Relaxed structures: Cu2ZnGeSe4

A uniaxial stress strained Cu2ZnGeSe4 along [100]. Positive strain is tensile. The atoms and the rest of the lattice relaxed, so that the only stress is the imposed one.

Cu2ZnGeSe4 (I-42m), relaxed in SG4 (VASP):
{"group": "I-42m", "cell": {"a": 5.555, "c": 11.082}, "sites": [["Cu", "4d", 0, 0.5, 0.25], ["Ge", "2b", 0, 0, 0.5], ["Se", "8i", 0.2461, 0.2461, 0.6306], ["Zn", "2a", 0, 0, 0]]}

Cu2ZnGeSe4 (I-42m), relaxed in PBEsol0 (our DFT code):
{"group": "I-42m", "cell": {"a": 5.53, "c": 11.122}, "sites": [["Cu", "4d", 0, 0.5, 0.25], ["Ge", "2b", 0, 0, 0.5], ["Se", "8i", 0.2432, 0.2432, 0.6277], ["Zn", "2a", 0, 0, 0]]}

Cu2ZnGeSe4 (I-42m), -1.2% uniaxial strain along [100], relaxed in r2SCAN (our DFT code):
{"group": "I222", "cell": {"a": 5.512, "b": 5.603, "c": 11.242}, "sites": [["Cu", "4j", 0, 0.5, 0.2505], ["Ge", "2c", 0, 0, 0.5], ["Se", "8k", 0.2455, 0.2448, 0.6289], ["Zn", "2a", 0, 0, 0]]}

Cu2ZnGeSe4 (I-42m), -1.2% uniaxial strain along [100], relaxed in PBEsol (our DFT code):
{"group": "I222", "cell": {"a": 5.491, "b": 5.583, "c": 11.136}, "sites": [["Cu", "4j", 0, 0.5, 0.2505], ["Ge", "2c", 0, 0, 0.5], ["Se", "8k", 0.2472, 0.2465, 0.6307], ["Zn", "2a", 0, 0, 0]]}

Cu2ZnGeSe4 (I-42m), -1.2% uniaxial strain along [100], relaxed in PBEsol0 (our DFT code):
{"group": "I222", "cell": {"a": 5.463, "b": 5.556, "c": 11.172}, "sites": [["Cu", "4j", 0, 0.5, 0.2506], ["Ge", "2c", 0, 0, 0.5], ["Se", "8k", 0.2438, 0.243, 0.6275], ["Zn", "2a", 0, 0, 0]]}

Cu2ZnGeSe4 (I-42m), -1.2% uniaxial strain along [100], relaxed in HSE06 (our DFT code):
{"group": "I222", "cell": {"a": 5.532, "b": 5.625, "c": 11.333}, "sites": [["Cu", "4j", 0, 0.5, 0.2505], ["Ge", "2c", 0, 0, 0.5], ["Se", "8k", 0.2429, 0.2421, 0.6268], ["Zn", "2a", 0, 0, 0]]}

Cu2ZnGeSe4 (I-42m), -1.2% uniaxial strain along [100], relaxed in LDA (CP2K):
{"group": "I222", "cell": {"a": 5.446, "b": 5.538, "c": 11.08}, "sites": [["Cu", "4j", 0, 0.5, 0.2505], ["Ge", "2c", 0, 0, 0.5], ["Se", "8k", 0.2468, 0.246, 0.6301], ["Zn", "2a", 0, 0, 0]]}

Cu2ZnGeSe4 (I-42m), -2.4% uniaxial strain along [100], relaxed in r2SCAN (our DFT code):
{"group": "I222", "cell": {"a": 5.445, "b": 5.628, "c": 11.295}, "sites": [["Cu", "4j", 0, 0.5, 0.251], ["Ge", "2c", 0, 0, 0.5], ["Se", "8k", 0.2459, 0.2445, 0.6288], ["Zn", "2a", 0, 0, 0]]}

Cu2ZnGeSe4 (I-42m), -2.4% uniaxial strain along [100], relaxed in PBEsol (our DFT code):
{"group": "I222", "cell": {"a": 5.424, "b": 5.608, "c": 11.189}, "sites": [["Cu", "4j", 0, 0.5, 0.251], ["Ge", "2c", 0, 0, 0.5], ["Se", "8k", 0.2477, 0.2462, 0.6306], ["Zn", "2a", 0, 0, 0]]}

Cu2ZnGeSe4 (I-42m), -2.4% uniaxial strain along [100], relaxed in PBEsol0 (our DFT code):
{"group": "I222", "cell": {"a": 5.397, "b": 5.583, "c": 11.222}, "sites": [["Cu", "4j", 0, 0.5, 0.2511], ["Ge", "2c", 0, 0, 0.5], ["Se", "8k", 0.2444, 0.2427, 0.6274], ["Zn", "2a", 0, 0, 0]]}

Cu2ZnGeSe4 (I-42m), -2.4% uniaxial strain along [100], relaxed in HSE06 (our DFT code):
{"group": "I222", "cell": {"a": 5.465, "b": 5.651, "c": 11.387}, "sites": [["Cu", "4j", 0, 0.5, 0.2511], ["Ge", "2c", 0, 0, 0.5], ["Se", "8k", 0.2435, 0.2418, 0.6266], ["Zn", "2a", 0, 0, 0]]}

Cu2ZnGeSe4 (I-42m), -2.4% uniaxial strain along [100], relaxed in LDA (CP2K):
{"group": "I222", "cell": {"a": 5.38, "b": 5.563, "c": 11.132}, "sites": [["Cu", "4j", 0, 0.5, 0.251], ["Ge", "2c", 0, 0, 0.5], ["Se", "8k", 0.2473, 0.2457, 0.6299], ["Zn", "2a", 0, 0, 0]]}

Cu2ZnGeSe4 (I-42m), -3.6% uniaxial strain along [100], relaxed in r2SCAN (our DFT code):
{"group": "I222", "cell": {"a": 5.378, "b": 5.654, "c": 11.348}, "sites": [["Cu", "4j", 0, 0.5, 0.2515], ["Ge", "2c", 0, 0, 0.5], ["Se", "8k", 0.2465, 0.2443, 0.6286], ["Zn", "2a", 0, 0, 0]]}

Cu2ZnGeSe4 (I-42m), -3.6% uniaxial strain along [100], relaxed in PBEsol (our DFT code):
{"group": "I222", "cell": {"a": 5.357, "b": 5.634, "c": 11.244}, "sites": [["Cu", "4j", 0, 0.5, 0.2517], ["Ge", "2c", 0, 0, 0.5], ["Se", "8k", 0.2484, 0.2458, 0.6304], ["Zn", "2a", 0, 0, 0]]}

Cu2ZnGeSe4 (I-42m), -3.6% uniaxial strain along [100], relaxed in SG4 (VASP):
{"group": "I222", "cell": {"a": 5.355, "b": 5.634, "c": 11.244}, "sites": [["Cu", "4j", 0, 0.5, 0.2519], ["Ge", "2c", 0, 0, 0.5], ["Se", "8k", 0.248, 0.245, 0.6301], ["Zn", "2a", 0, 0, 0]]}

Cu2ZnGeSe4 (I-42m), -3.6% uniaxial strain along [100], relaxed in PBEsol0 (our DFT code):
{"group": "I222", "cell": {"a": 5.331, "b": 5.61, "c": 11.275}, "sites": [["Cu", "4j", 0, 0.5, 0.2517], ["Ge", "2c", 0, 0, 0.5], ["Se", "8k", 0.245, 0.2424, 0.6273], ["Zn", "2a", 0, 0, 0]]}

Cu2ZnGeSe4 (I-42m), -3.6% uniaxial strain along [100], relaxed in HSE06 (our DFT code):
{"group": "I222", "cell": {"a": 5.398, "b": 5.678, "c": 11.438}, "sites": [["Cu", "4j", 0, 0.5, 0.2515], ["Ge", "2c", 0, 0, 0.5], ["Se", "8k", 0.244, 0.2416, 0.6265], ["Zn", "2a", 0, 0, 0]]}

Cu2ZnGeSe4 (I-42m), -3.6% uniaxial strain along [100], relaxed in LDA (CP2K):
{"group": "I222", "cell": {"a": 5.314, "b": 5.589, "c": 11.185}, "sites": [["Cu", "4j", 0, 0.5, 0.2515], ["Ge", "2c", 0, 0, 0.5], ["Se", "8k", 0.2478, 0.2454, 0.6298], ["Zn", "2a", 0, 0, 0]]}

Cu2ZnGeSe4 (I-42m), -3.6% uniaxial strain along [100], other dimensions held, relaxed in r2SCAN (our DFT code):
{"group": "I222", "cell": {"a": 5.378, "b": 5.579, "c": 11.191}, "sites": [["Cu", "4j", 0, 0.5, 0.2512], ["Ge", "2c", 0, 0, 0.5], ["Se", "8k", 0.2466, 0.2448, 0.6289], ["Zn", "2a", 0, 0, 0]]}

Cu2ZnGeSe4 (I-42m), -3.6% uniaxial strain along [100], other dimensions held, relaxed in PBEsol (our DFT code):
{"group": "I222", "cell": {"a": 5.357, "b": 5.558, "c": 11.083}, "sites": [["Cu", "4j", 0, 0.5, 0.2514], ["Ge", "2c", 0, 0, 0.5], ["Se", "8k", 0.2485, 0.2464, 0.6306], ["Zn", "2a", 0, 0, 0]]}

Cu2ZnGeSe4 (I-42m), -3.6% uniaxial strain along [100], other dimensions held, relaxed in PBEsol0 (our DFT code):
{"group": "I222", "cell": {"a": 5.331, "b": 5.53, "c": 11.123}, "sites": [["Cu", "4j", 0, 0.5, 0.2513], ["Ge", "2c", 0, 0, 0.5], ["Se", "8k", 0.2453, 0.2432, 0.6277], ["Zn", "2a", 0, 0, 0]]}

Cu2ZnGeSe4 (I-42m), -3.6% uniaxial strain along [100], other dimensions held, relaxed in HSE06 (our DFT code):
{"group": "I222", "cell": {"a": 5.398, "b": 5.599, "c": 11.286}, "sites": [["Cu", "4j", 0, 0.5, 0.2513], ["Ge", "2c", 0, 0, 0.5], ["Se", "8k", 0.2443, 0.2424, 0.627], ["Zn", "2a", 0, 0, 0]]}

Cu2ZnGeSe4 (I-42m), -3.6% uniaxial strain along [100], other dimensions held, relaxed in LDA (CP2K):
{"group": "I222", "cell": {"a": 5.314, "b": 5.513, "c": 11.028}, "sites": [["Cu", "4j", 0, 0.5, 0.2513], ["Ge", "2c", 0, 0, 0.5], ["Se", "8k", 0.2478, 0.2458, 0.6299], ["Zn", "2a", 0, 0, 0]]}
